Relaxed structures: GaAlO3

In GaAlO3, every Al atom was replaced by Sc or In. Each began in the structure of GaAlO3, and the atoms and the lattice relaxed within its symmetry.

GaAlO3 (R32), relaxed in PBEsol (VASP):
{"group": "R32", "cell": {"a": 4.894, "c": 13.23}, "sites": [["Al", "6c", 0, 0, 0.3968], ["Ga", "6c", 0, 0, 0.1047], ["O", "9d", 0, 0.6837, 0], ["O", "9e", 0, 0.2935, 0.5]]}

GaInO3 (R32), relaxed in PBEsol (VASP):
{"group": "R32", "cell": {"a": 5.284, "c": 13.917}, "sites": [["Ga", "6c", 0, 0, 0.1054], ["In", "6c", 0, 0, 0.392], ["O", "9d", 0, 0.7223, 0], ["O", "9e", 0, 0.3234, 0.5]]}

GaScO3 (R32), held on the lattice of GaAlO3, relaxed in PBEsol (VASP):
{"group": "R32", "cell": {"a": 4.894, "c": 13.23}, "sites": [["Ga", "6c", 0, 0, 0.1059], ["O", "9d", 0, 0.7122, 0], ["O", "9e", 0, 0.316, 0.5], ["Sc", "6c", 0, 0, 0.3932]]}

GaScO3 (R32), held on the lattice of GaAlO3, relaxed in r2SCAN (VASP):
{"group": "R32", "cell": {"a": 4.881, "c": 13.222}, "sites": [["Ga", "6c", 0, 0, 0.1053], ["O", "9d", 0, 0.7126, 0], ["O", "9e", 0, 0.3177, 0.5], ["Sc", "6c", 0, 0, 0.3937]]}
